Relaxed structures: Se2S7

The amount of As in Se2S7 was varied, by putting it in place of one Se atom (site 2 of 2) in cells of 36 and 18 atoms. In each cell the atoms and the lattice relaxed.

Se2S7 (P1), relaxed in PBE+D3(BJ) (VASP):
9
Lattice="4.1557 0.0027 4.5651 -2.0766 3.7762 4.5697 -2.0798 -3.7752 4.5616" pbc="T T T"
S 0.809 0.011 1.534
S -0.464 0.716 3.029
S -0.478 -0.764 4.484
Se 0.972 -0.02 6.047
S -0.419 0.78 7.639
S 1.594 -3.047 7.701
S -0.476 -0.692 9.077
S 1.668 3.021 9.158
Se 0.947 0.013 10.681

As substituting for Se (site 2 of 2) in Se2S7 (P1), 12.5% As, spin-polarized, relaxed in PBE+D3(BJ) (VASP):
36
Lattice="-4.2408 7.4764 -4.5685 4.1867 7.4384 4.5701 4.1956 -0.0083 -9.1228" pbc="T T T"
S 0.728 7.528 -12.145
S 1.618 4.536 -10.615
S -0.555 8.197 -10.646
S -0.587 6.693 -9.224
S 1.557 10.478 -9.195
S 3.952 6.605 -9.062
S 3.715 14.182 -9.093
Se 0.988 7.325 -7.73
Se 2.968 3.755 -7.566
S 5.071 7.483 -7.568
Se 2.96 11.162 -7.554
S -0.237 8.341 -6.16
S 5.875 4.475 -6.056
S 3.722 8.121 -6.093
S 1.544 4.498 -5.984
S 1.512 11.771 -5.951
S -0.635 6.987 -4.653
S 3.773 6.65 -4.638
S 5.742 10.499 -4.6
S 1.621 3.013 -4.539
S 1.69 10.295 -4.471
Se -1.196 3.746 -3.08
S 2.894 3.753 -3.067
Se 5.205 7.403 -3.062
Se -1.196 11.127 -3.112
As 0.93 7.44 -3.041
S 2.85 11.181 -2.984
S 1.676 4.551 -1.586
S 3.798 8.188 -1.466
S 1.531 11.851 -1.52
S -0.579 8.029 -1.436
S 1.572 3.048 -0.123
S 1.547 10.387 -0.056
S 3.8 6.751 0.003
Se 5.18 7.524 1.613
S 3.683 8.196 3.156

As substituting for Se (site 2 of 2) in Se2S7 (P1), 25% As, spin-polarized, relaxed in PBE+D3(BJ) (VASP):
18
Lattice="-6.4271 3.702 -0.019 6.4144 3.6869 0.0042 4.2617 0.0213 -9.0894" pbc="T T T"
S 3.763 6.604 -9.027
S -1.366 3.651 -7.58
As 3.066 3.696 -7.613
Se 7.398 3.789 -7.562
S 3.868 0.814 -6.108
S 1.517 4.204 -6.02
S 5.944 4.467 -5.961
S -2.825 3.022 -4.704
S 1.96 2.886 -4.473
S 5.978 2.993 -4.525
Se -1.184 3.447 -3.224
S 2.961 3.908 -2.984
Se 7.331 3.75 -2.895
S -2.317 4.568 -1.661
S 1.553 4.344 -1.5
S -0.568 0.711 -1.353
S 1.804 2.878 -0.058
S -2.766 3.254 -0.138
